Mg2ZnCdHf2O8 (Imm2)

Mg2ZnCdHf2O8 was built from MgZnPtO4 (Imma) by replacing 50% of the Zn by Cd in an ordered pattern, then replacing Pt by Hf.

Method
We optimised the atoms and lattice with plane-wave HSE06 in our DFT code, keeping the symmetry. For comparison we relaxed it with r2SCAN (our DFT code), the machine-learned potential SevenNet-l3i5 and r2SCAN+D3(BJ)-ATM (our DFT code).

Computing times, on virtual CPUs of a shared AMD EPYC server
Method | k-points | One run
HSE06 (our DFT code) | 3×3×3 | 1.8 min on 1 CPU
r2SCAN (our DFT code) | 6×6×6 | 2.7 min on 1 CPU
r2SCAN+D3(BJ)-ATM (our DFT code) | 6×6×6 | 97 s on 1 CPU
TASK (VASP) | 6×6×6 | not given
PBE0 (our DFT code) | 3×3×3 | 1.8 min on 1 CPU
HSE06+BSE (VASP) | 5×5×5 | not given
SevenNet-l3i5 | n/a | under 1 s on 1 CPU
One run is the wall time to compute the 14-atom cell from scratch, at fixed geometry with those k-points, plus any analysis of its bands, orbitals and charges, which differs between methods. Semilocal runs correct the energies, forces and stresses of HSE06 (our DFT code) and PBE0 (our DFT code) for a coarse k-mesh, and a single run's time leaves them out. The time of a method with +BSE in its name includes its semilocal bands and screening, but not the run whose gap it borrows.

The HSE06 k-mesh is coarse, which can put its gap about 0.05 eV off.

Structure
Orthorhombic, Imm2 (No. 44), with a = 6.128 Å, b = 6.353 Å, c = 8.836 Å
O 4d (0, 0.233, 0.235), 4d (0, 0.284, 0.770), 4c (0.228, 0, 0.002), 4c (0.280, 0, 0.490)
Mg 4c (0.250, 0, 0.251)
Cd 2a (0, 0, 0.641)
Zn 2b (0, 1/2, 0.362)
Hf 4d (0, 0.250, 0.000)

Hf has 6 O at 2.04 to 2.12 Å; Mg has 6 O at 2.06 to 2.21 Å; Zn has 4 O at 2.03 to 2.08 Å.

Properties
Property | Method and value
Band gap (eV) | HSE06 gives 4.68, r2SCAN gives 3.62, r2SCAN+D3(BJ)-ATM gives 3.65
Formation energy (eV/atom) | HSE06 gives −2.688, r2SCAN gives −2.834, SevenNet-l3i5 gives −2.613, r2SCAN+D3(BJ)-ATM gives −2.858
Volume per atom (Å³) | HSE06 gives 12.28, r2SCAN gives 12.23, SevenNet-l3i5 gives 12.60, r2SCAN+D3(BJ)-ATM gives 12.15
Bulk modulus (GPa) | SevenNet-l3i5 gives 128
Harmonic-mean electron mass (m_e) | r2SCAN gives 0.360, r2SCAN+D3(BJ)-ATM gives 0.361
Shear modulus (GPa) | SevenNet-l3i5 gives 53
Debye temperature from elasticity (K) | SevenNet-l3i5 gives 402

In HSE06 the gap is direct. Excitons were added by the Bethe-Salpeter equation (HSE06+BSE, in VASP), on r2SCAN bands moved rigidly to the gap of HSE06. The equation's k-mesh and limited bands can put its refractive index 5% off, or 10% near the absorption edge. HSE06's gap is often 1 to 3 eV too narrow in a wide-gap crystal, and about 1 eV in a thin film, which puts the excitons too low by as much, and an index up to 15% too high. In HSE06+BSE, the mean refractive index at 589 nm is 2.00.

Stability
At 0 K, HSE06 finds no imaginary vibration at the zone centre.